Relaxed structures: PtTe2

In PtTe2, every Pt atom was replaced by Ge or Mo. Each began in the structure of PtTe2, and the atoms and the lattice relaxed within its symmetry.

PtTe2 (P-3m1), relaxed in optB88-vdW (VASP):
{"group": "P-3m1", "cell": {"a": 4.092, "c": 5.358}, "sites": [["Pt", "1a", 0, 0, 0], ["Te", "2d", "1/3", "2/3", 0.2579]]}

PtTe2 (P-3m1), relaxed in TPSS (VASP):
{"group": "P-3m1", "cell": {"a": 4.069, "c": 5.326}, "sites": [["Pt", "1a", 0, 0, 0], ["Te", "2d", "1/3", "2/3", 0.2555]]}

PtTe2 (P-3m1), relaxed in SCAN+rVV10 (VASP):
{"group": "P-3m1", "cell": {"a": 4.025, "c": 5.12}, "sites": [["Pt", "1a", 0, 0, 0], ["Te", "2d", "1/3", "2/3", 0.2604]]}

PtTe2 (P-3m1), relaxed in WC (SIESTA):
{"group": "P-3m1", "cell": {"a": 4.049, "c": 5.246}, "sites": [["Pt", "1a", 0, 0, 0], ["Te", "2d", "1/3", "2/3", 0.2625]]}

GeTe2 (P-3m1), relaxed in r2SCAN (our DFT code) (doubtful):
{"group": "P-3m1", "cell": {"a": 4.162, "c": 5.519}, "sites": [["Ge", "1a", 0, 0, 0], ["Te", "2d", "1/3", "2/3", 0.2964]]}

GeTe2 (P-3m1), relaxed in PBEsol (our DFT code):
{"group": "P-3m1", "cell": {"a": 4.14, "c": 5.395}, "sites": [["Ge", "1a", 0, 0, 0], ["Te", "2d", "1/3", "2/3", 0.3005]]}

GeTe2 (P-3m1), relaxed in optB88-vdW (VASP):
{"group": "P-3m1", "cell": {"a": 4.261, "c": 5.469}, "sites": [["Ge", "1a", 0, 0, 0], ["Te", "2d", "1/3", "2/3", 0.3009]]}

GeTe2 (P-3m1), relaxed in TPSS (VASP):
{"group": "P-3m1", "cell": {"a": 4.165, "c": 5.563}, "sites": [["Ge", "1a", 0, 0, 0], ["Te", "2d", "1/3", "2/3", 0.2978]]}

GeTe2 (P-3m1), relaxed in HISS (our DFT code):
{"group": "P-3m1", "cell": {"a": 4.164, "c": 5.347}, "sites": [["Ge", "1a", 0, 0, 0], ["Te", "2d", "1/3", "2/3", 0.2966]]}

GeTe2 (P-3m1), relaxed in HSE06 (our DFT code):
{"group": "P-3m1", "cell": {"a": 4.185, "c": 5.342}, "sites": [["Ge", "1a", 0, 0, 0], ["Te", "2d", "1/3", "2/3", 0.2981]]}

GeTe2 (P-3m1), relaxed in WC (SIESTA):
{"group": "P-3m1", "cell": {"a": 4.152, "c": 5.457}, "sites": [["Ge", "1a", 0, 0, 0], ["Te", "2d", "1/3", "2/3", 0.3007]]}

GeTe2 (P-3m1), held on the lattice of PtTe2, relaxed in r2SCAN (our DFT code) (doubtful):
{"group": "P-3m1", "cell": {"a": 4.046, "c": 5.517}, "sites": [["Ge", "1a", 0, 0, 0], ["Te", "2d", "1/3", "2/3", 0.2973]]}

GeTe2 (P-3m1), held on the lattice of PtTe2, relaxed in PBEsol (our DFT code):
{"group": "P-3m1", "cell": {"a": 4.048, "c": 5.122}, "sites": [["Ge", "1a", 0, 0, 0], ["Te", "2d", "1/3", "2/3", 0.3021]]}

GeTe2 (P-3m1), held on the lattice of PtTe2, relaxed in HISS (our DFT code):
{"group": "P-3m1", "cell": {"a": 4.009, "c": 5.542}, "sites": [["Ge", "1a", 0, 0, 0], ["Te", "2d", "1/3", "2/3", 0.2932]]}

GeTe2 (P-3m1), held on the lattice of PtTe2, relaxed in HSE06 (our DFT code):
{"group": "P-3m1", "cell": {"a": 4.038, "c": 5.355}, "sites": [["Ge", "1a", 0, 0, 0], ["Te", "2d", "1/3", "2/3", 0.2986]]}

GeTe2 (P-3m1), held on the lattice of PtTe2, relaxed in WC (SIESTA):
{"group": "P-3m1", "cell": {"a": 4.049, "c": 5.248}, "sites": [["Ge", "1a", 0, 0, 0], ["Te", "2d", "1/3", "2/3", 0.302]]}
